Relaxed structures: Hf2Zr2TaSe10

One point defect at a time was put into Hf2Zr2TaSe10: Ta-on-Zr antisite; Hf interstitial. The perfect cell has 45 atoms. Its lattice was held, and the atoms relaxed.

Hf2Zr2TaSe10 (P-3m1), relaxed in r2SCAN+D3(BJ):
{"group": "P-3m1", "cell": {"a": 3.715, "c": 30.964}, "sites": [["Hf", "2c", 0, 0, 0.1006], ["Se", "2d", "1/3", "2/3", 0.0498], ["Se", "2d", "1/3", "2/3", 0.2501], ["Se", "2d", "1/3", "2/3", 0.4505], ["Se", "2d", "1/3", "2/3", 0.6466], ["Se", "2d", "1/3", "2/3", 0.8486], ["Ta", "1b", 0, 0, 0.5], ["Zr", "2c", 0, 0, 0.3017]]}

Hf2Zr2TaSe10 (P-3m1), relaxed in rVV10:
{"group": "P-3m1", "cell": {"a": 3.755, "c": 31.0}, "sites": [["Hf", "2c", 0, 0, 0.1005], ["Se", "2d", "1/3", "2/3", 0.0488], ["Se", "2d", "1/3", "2/3", 0.249], ["Se", "2d", "1/3", "2/3", 0.4495], ["Se", "2d", "1/3", "2/3", 0.6459], ["Se", "2d", "1/3", "2/3", 0.8477], ["Ta", "1b", 0, 0, 0.5], ["Zr", "2c", 0, 0, 0.3015]]}

A neutral Ta-on-Zr antisite in Hf2Zr2TaSe10 (P-3m1), 45-atom cell, relaxed in r2SCAN+D3(BJ):
{"group": "P31m", "cell": {"a": 6.434, "c": 30.964}, "sites": [["Hf", "1a", 0, 0, 0.1005], ["Hf", "1a", 0, 0, 0.8989], ["Hf", "2b", "1/3", "2/3", 0.1005], ["Hf", "2b", "1/3", "2/3", 0.8989], ["Se", "3c", 0, 0.3226, 0.7494], ["Se", "3c", 0, 0.3333, 0.9497], ["Se", "3c", 0, 0.3333, 0.3535], ["Se", "3c", 0, 0.3333, 0.1513], ["Se", "3c", 0, 0.3334, 0.5499], ["Se", "3c", 0, 0.6666, 0.8481], ["Se", "3c", 0, 0.6666, 0.451], ["Se", "3c", 0, 0.6667, 0.2502], ["Se", "3c", 0, 0.6667, 0.0497], ["Se", "3c", 0, 0.6775, 0.6472], ["Ta", "1a", 0, 0, 0.5004], ["Ta", "1a", 0, 0, 0.6984], ["Ta", "2b", "1/3", "2/3", 0.5004], ["Zr", "1a", 0, 0, 0.3018], ["Zr", "2b", "1/3", "2/3", 0.3018], ["Zr", "2b", "1/3", "2/3", 0.6983]]}

A neutral Ta-on-Zr antisite in Hf2Zr2TaSe10 (P-3m1), 45-atom cell, relaxed in rVV10:
{"group": "P31m", "cell": {"a": 6.504, "c": 31.0}, "sites": [["Hf", "1a", 0, 0, 0.1004], ["Hf", "1a", 0, 0, 0.899], ["Hf", "2b", "1/3", "2/3", 0.1004], ["Hf", "2b", "1/3", "2/3", 0.8991], ["Se", "3c", 0, 0.3234, 0.7505], ["Se", "3c", 0, 0.3333, 0.9508], ["Se", "3c", 0, 0.3333, 0.3544], ["Se", "3c", 0, 0.3333, 0.1521], ["Se", "3c", 0, 0.3334, 0.551], ["Se", "3c", 0, 0.6666, 0.8472], ["Se", "3c", 0, 0.6666, 0.4499], ["Se", "3c", 0, 0.6667, 0.2492], ["Se", "3c", 0, 0.6667, 0.0486], ["Se", "3c", 0, 0.6767, 0.6464], ["Ta", "1a", 0, 0, 0.5004], ["Ta", "1a", 0, 0, 0.6986], ["Ta", "2b", "1/3", "2/3", 0.5004], ["Zr", "1a", 0, 0, 0.3017], ["Zr", "2b", "1/3", "2/3", 0.3017], ["Zr", "2b", "1/3", "2/3", 0.6985]]}

A neutral Hf interstitial in Hf2Zr2TaSe10 (P-3m1), 45-atom cell, relaxed in r2SCAN+D3(BJ):
{"group": "P-31m", "cell": {"a": 6.434, "c": 30.964}, "sites": [["Hf", "1a", 0, 0, 0], ["Hf", "2e", 0, 0, 0.0997], ["Hf", "4h", "1/3", "2/3", 0.103], ["Se", "6k", 0, 0.332, 0.1518], ["Se", "6k", 0, 0.3332, 0.75], ["Se", "6k", 0, 0.3333, 0.5495], ["Se", "6k", 0, 0.3335, 0.3533], ["Se", "6k", 0, 0.3438, 0.9516], ["Ta", "1b", 0, 0, 0.5], ["Ta", "2d", "1/3", "2/3", 0.5], ["Zr", "2e", 0, 0, 0.3018], ["Zr", "4h", "1/3", "2/3", 0.3016]]}

A neutral Hf interstitial in Hf2Zr2TaSe10 (P-3m1), 45-atom cell, relaxed in rVV10:
{"group": "P-31m", "cell": {"a": 6.504, "c": 31.0}, "sites": [["Hf", "1a", 0, 0, 0], ["Hf", "2e", 0, 0, 0.1015], ["Hf", "4h", "1/3", "2/3", 0.1045], ["Se", "6k", 0, 0.3318, 0.1542], ["Se", "6k", 0, 0.3331, 0.7502], ["Se", "6k", 0, 0.3333, 0.5505], ["Se", "6k", 0, 0.3335, 0.3549], ["Se", "6k", 0, 0.3445, 0.9511], ["Ta", "1b", 0, 0, 0.5], ["Ta", "2d", "1/3", "2/3", 0.5], ["Zr", "2e", 0, 0, 0.3025], ["Zr", "4h", "1/3", "2/3", 0.3023]]}
